Relaxed structures: Ba2LaHfO6

In Ba2LaHfO6, one Hf atom in 4 was replaced by Sc, Zr or Nb. All runs used one cell of 40 atoms, in which the atoms and the lattice relaxed.

Ba2LaHfO6 (C2/m), relaxed in PBEsol:
{"group": "C2/m", "cell": {"a": 10.554, "b": 6.094, "c": 6.177, "beta": 124.95}, "sites": [["Ba", "4i", 0.2475, 0, 0.737], ["Hf", "2d", 0, 0.5, 0.5], ["La", "2a", 0, 0, 0], ["O", "4i", 0.2326, 0.5, 0.8162], ["O", "8j", 0.048, 0.2619, 0.316]]}

Ba2LaHfO6 (C2/m), relaxed in HSE06:
{"group": "C2/m", "cell": {"a": 10.644, "b": 6.14, "c": 6.198, "beta": 124.68}, "sites": [["Ba", "4i", 0.2475, 0, 0.7364], ["Hf", "2d", 0, 0.5, 0.5], ["La", "2a", 0, 0, 0], ["O", "4i", 0.2311, 0.5, 0.8132], ["O", "8j", 0.0482, 0.2623, 0.3162]]}

Sc substituting for Hf in Ba2LaHfO6 (C2/m), 1 in 4, relaxed in r2SCAN:
{"group": "C2/m", "cell": {"a": 12.434, "b": 12.276, "c": 10.648, "beta": 125.01}, "sites": [["Ba", "4i", 0.1171, 0.5, 0.2501], ["Ba", "4i", 0.1238, 0, 0.2495], ["Ba", "8j", 0.1184, 0.2535, 0.7456], ["Hf", "2c", 0, 0, 0.5], ["Hf", "4g", 0, 0.2498, 0], ["La", "4f", 0.25, 0.25, 0.5], ["La", "4i", 0.2483, 0, 0.9958], ["O", "4i", 0.1527, 0.5, 0.7366], ["O", "4i", 0.1582, 0, 0.7304], ["O", "8j", 0.0917, 0.1185, 0.4526], ["O", "8j", 0.0926, 0.1311, 0.9544], ["O", "8j", 0.0931, 0.3682, 0.9545], ["O", "8j", 0.0977, 0.3805, 0.4598], ["O", "8j", 0.1557, 0.2504, 0.2318], ["Sc", "2d", 0, 0.5, 0.5]]}

Sc substituting for Hf in Ba2LaHfO6 (C2/m), 1 in 4, relaxed in PBEsol:
{"group": "C2/m", "cell": {"a": 12.333, "b": 12.167, "c": 10.55, "beta": 124.94}, "sites": [["Ba", "4i", 0.1167, 0.5, 0.2502], ["Ba", "4i", 0.1229, 0, 0.2492], ["Ba", "8j", 0.1175, 0.2534, 0.7455], ["Hf", "2c", 0, 0, 0.5], ["Hf", "4g", 0, 0.2497, 0], ["La", "4f", 0.25, 0.25, 0.5], ["La", "4i", 0.2486, 0, 0.9961], ["O", "4i", 0.1545, 0.5, 0.7367], ["O", "4i", 0.1602, 0, 0.7312], ["O", "8j", 0.0909, 0.119, 0.4502], ["O", "8j", 0.0915, 0.1305, 0.9516], ["O", "8j", 0.092, 0.3687, 0.9517], ["O", "8j", 0.0964, 0.3801, 0.4569], ["O", "8j", 0.1579, 0.2501, 0.2325], ["Sc", "2d", 0, 0.5, 0.5]]}

Sc substituting for Hf in Ba2LaHfO6 (C2/m), 1 in 4, relaxed in HSE06:
{"group": "C2/m", "cell": {"a": 12.364, "b": 12.245, "c": 10.67, "beta": 124.69}, "sites": [["Ba", "4i", 0.116, 0.5, 0.2475], ["Ba", "4i", 0.1223, 0, 0.2494], ["Ba", "8j", 0.1179, 0.2521, 0.7473], ["Hf", "2c", 0, 0, 0.5], ["Hf", "4g", 0, 0.249, 0], ["La", "4f", 0.25, 0.25, 0.5], ["La", "4i", 0.2481, 0, 0.9952], ["O", "4i", 0.1513, 0.5, 0.7335], ["O", "4i", 0.1582, 0, 0.7295], ["O", "8j", 0.0903, 0.1302, 0.9498], ["O", "8j", 0.091, 0.1189, 0.45], ["O", "8j", 0.0932, 0.3681, 0.9539], ["O", "8j", 0.0939, 0.3796, 0.4511], ["O", "8j", 0.1565, 0.2484, 0.2311], ["Sc", "2d", 0, 0.5, 0.5]]}

Zr substituting for Hf in Ba2LaHfO6 (C2/m), 1 in 4, relaxed in r2SCAN:
{"group": "C2/m", "cell": {"a": 12.455, "b": 12.305, "c": 10.657, "beta": 125.0}, "sites": [["Ba", "4i", 0.1184, 0, 0.2475], ["Ba", "4i", 0.1195, 0.5, 0.2472], ["Ba", "8j", 0.1194, 0.2496, 0.7481], ["Hf", "2c", 0, 0, 0.5], ["Hf", "4g", 0, 0.2499, 0], ["La", "4f", 0.25, 0.25, 0.5], ["La", "4i", 0.2498, 0.5, 0.9996], ["O", "4i", 0.1551, 0, 0.732], ["O", "4i", 0.1581, 0.5, 0.7331], ["O", "8j", 0.0924, 0.3809, 0.4524], ["O", "8j", 0.0931, 0.1316, 0.9545], ["O", "8j", 0.0932, 0.3685, 0.9552], ["O", "8j", 0.0934, 0.1185, 0.4554], ["O", "8j", 0.1558, 0.2494, 0.2318], ["Zr", "2d", 0, 0.5, 0.5]]}

Zr substituting for Hf in Ba2LaHfO6 (C2/m), 1 in 4, relaxed in PBEsol:
{"group": "C2/m", "cell": {"a": 12.361, "b": 12.194, "c": 10.56, "beta": 124.94}, "sites": [["Ba", "4i", 0.1178, 0, 0.2473], ["Ba", "4i", 0.1187, 0.5, 0.2471], ["Ba", "8j", 0.1187, 0.2497, 0.7479], ["Hf", "2c", 0, 0, 0.5], ["Hf", "4g", 0, 0.2499, 0], ["La", "4f", 0.25, 0.25, 0.5], ["La", "4i", 0.2499, 0.5, 0.9997], ["O", "4i", 0.1576, 0, 0.7326], ["O", "4i", 0.16, 0.5, 0.7335], ["O", "8j", 0.0914, 0.3804, 0.4499], ["O", "8j", 0.092, 0.1311, 0.9518], ["O", "8j", 0.092, 0.369, 0.9523], ["O", "8j", 0.0922, 0.119, 0.4525], ["O", "8j", 0.1581, 0.2495, 0.2325], ["Zr", "2d", 0, 0.5, 0.5]]}

Zr substituting for Hf in Ba2LaHfO6 (C2/m), 1 in 4, relaxed in HSE06:
{"group": "C2/m", "cell": {"a": 12.405, "b": 12.286, "c": 10.648, "beta": 124.66}, "sites": [["Ba", "4i", 0.1177, 0, 0.2471], ["Ba", "4i", 0.118, 0.5, 0.2473], ["Ba", "8j", 0.1182, 0.2499, 0.7477], ["Hf", "2c", 0, 0, 0.5], ["Hf", "4g", 0, 0.25, 0], ["La", "4f", 0.25, 0.25, 0.5], ["La", "4i", 0.2499, 0, 0.9998], ["O", "4i", 0.1565, 0, 0.731], ["O", "4i", 0.1579, 0.5, 0.7318], ["O", "8j", 0.0913, 0.3808, 0.4501], ["O", "8j", 0.0916, 0.1312, 0.9513], ["O", "8j", 0.0919, 0.1188, 0.4519], ["O", "8j", 0.0919, 0.3688, 0.952], ["O", "8j", 0.1567, 0.2495, 0.231], ["Zr", "2d", 0, 0.5, 0.5]]}

Nb substituting for Hf in Ba2LaHfO6 (C2/m), 1 in 4, relaxed in r2SCAN:
{"group": "C2/m", "cell": {"a": 12.423, "b": 12.271, "c": 10.624, "beta": 125.03}, "sites": [["Ba", "4i", 0.1196, 0, 0.2472], ["Ba", "4i", 0.1197, 0.5, 0.2492], ["Ba", "8j", 0.1195, 0.2502, 0.7472], ["Hf", "2c", 0, 0, 0.5], ["Hf", "4g", 0, 0.2503, 0], ["La", "4f", 0.25, 0.25, 0.5], ["La", "4i", 0.2497, 0.5, 0.0003], ["Nb", "2d", 0, 0.5, 0.5], ["O", "4i", 0.1488, 0.5, 0.7235], ["O", "4i", 0.1564, 0, 0.7324], ["O", "8j", 0.0914, 0.3852, 0.4594], ["O", "8j", 0.0924, 0.3686, 0.953], ["O", "8j", 0.0933, 0.1189, 0.4545], ["O", "8j", 0.0944, 0.1313, 0.957], ["O", "8j", 0.1558, 0.2507, 0.2329]]}

Nb substituting for Hf in Ba2LaHfO6 (C2/m), 1 in 4, relaxed in PBEsol:
{"group": "C2/m", "cell": {"a": 12.331, "b": 12.162, "c": 10.526, "beta": 124.95}, "sites": [["Ba", "4i", 0.1188, 0, 0.2471], ["Ba", "4i", 0.1191, 0.5, 0.2496], ["Ba", "8j", 0.1185, 0.2504, 0.7468], ["Hf", "2c", 0, 0, 0.5], ["Hf", "4g", 0, 0.2504, 0], ["La", "4f", 0.25, 0.25, 0.5], ["La", "4i", 0.2497, 0.5, 0.0003], ["Nb", "2d", 0, 0.5, 0.5], ["O", "4i", 0.1513, 0.5, 0.724], ["O", "4i", 0.1588, 0, 0.7329], ["O", "8j", 0.0901, 0.3846, 0.4563], ["O", "8j", 0.091, 0.3692, 0.9498], ["O", "8j", 0.0921, 0.1194, 0.4515], ["O", "8j", 0.0931, 0.1308, 0.9539], ["O", "8j", 0.1582, 0.2507, 0.2334]]}

Nb substituting for Hf in Ba2LaHfO6 (C2/m), 1 in 4, relaxed in HSE06:
{"group": "C2/m", "cell": {"a": 12.373, "b": 12.253, "c": 10.607, "beta": 124.81}, "sites": [["Ba", "4i", 0.1187, 0.5, 0.2493], ["Ba", "4i", 0.1191, 0, 0.2475], ["Ba", "8j", 0.1187, 0.2504, 0.7468], ["Hf", "2c", 0, 0, 0.5], ["Hf", "4g", 0, 0.2503, 0], ["La", "4f", 0.25, 0.25, 0.5], ["La", "4i", 0.2499, 0.5, 0.0008], ["Nb", "2d", 0, 0.5, 0.5], ["O", "4i", 0.1481, 0.5, 0.7221], ["O", "4i", 0.1574, 0, 0.7321], ["O", "8j", 0.091, 0.3856, 0.4589], ["O", "8j", 0.0916, 0.369, 0.9506], ["O", "8j", 0.0924, 0.1192, 0.4522], ["O", "8j", 0.0936, 0.1309, 0.9548], ["O", "8j", 0.1567, 0.251, 0.2326]]}
